Crystal record: RbCdIrBr4Cl2 (C2)

RbCdIrBr4Cl2 was derived from RbCdIrCl6 (P312) by replacing 66.7% of the Cl by Br in an ordered pattern.

HSE06: hybrid DFT (our DFT code), gave the structure
r2SCAN: meta-GGA DFT (our DFT code), relaxed for itself
MACE-MPA-0+D3(BJ): machine-learned potential, relaxed for itself

Computing times, on virtual CPUs of a shared AMD EPYC server
Method | k-points | One run
HSE06 (our DFT code) | 4×4×3 | 97 s on 2 CPUs
r2SCAN (our DFT code) | 5×5×4 | 2.2 min on 1 CPU
LAK (VASP) | 5×5×4 | not given
TM (VASP) | 5×5×4 | not given
HISS (our DFT code) | 3×3×2 | 1.9 min on 1 CPU
MACE-MPA-0+D3(BJ) | n/a | under 1 s on 1 CPU
One run is the wall time to compute the 9-atom cell from scratch, at fixed geometry with those k-points, plus any analysis of its bands, orbitals and charges, which differs between methods. Semilocal runs correct the energies, forces and stresses of HSE06 (our DFT code) and HISS (our DFT code) for a coarse k-mesh, and a single run's time leaves them out.

Spin-orbit coupling is left out of the properties listed below, though the crystal holds Ir. The formation energy's elemental references include the Br2 molecule.

The crystal is monoclinic (C2). Its primitive cell in extended XYZ format, in Å:
9
Lattice="6.7079 0 -0.1984 -3.354 5.9523 0.0992 -0.2155 0 7.5507" pbc="T T T"
Br 2.412 0.161 5.194
Br 2.255 3.657 5.191
Br 4.238 3.657 2.162
Br 4.081 0.161 2.159
Cl 5.255 2.032 4.893
Cl 1.237 2.032 2.46
Rb 0 0.273 0
Cd -0.108 3.933 3.775
Ir 3.246 1.952 3.676

Rb has 4 Br at 3.53 and 2 Cl at 3.27 Å; Cd has 4 Br at 2.77 to 2.78 and 2 Cl at 2.67 Å; Ir has 4 Br at 2.49 and 2 Cl at 2.35 Å.

Property | HSE06 | r2SCAN | MACE-MPA-0+D3(BJ)
Band gap (eV) | 3.37 | 2.26 | n/a
Formation energy (eV/atom) | −1.093 | −1.159 | −1.104
Volume per atom (Å³) | 33.47 | 32.95 | 32.36
Bulk modulus (GPa) | n/a | n/a | 13
Harmonic-mean electron mass (m_e) | n/a | 2.556 | n/a
Harmonic-mean hole mass (m_e) | n/a | 2.37 | n/a

Local-orbital LDA in the program SIESTA disagrees on the volume per atom, giving 29.60 Å³.

At 0 K, HSE06 finds no imaginary vibration at the zone centre, though MACE-MPA-0+D3(BJ) finds a vibration that is very soft or unstable.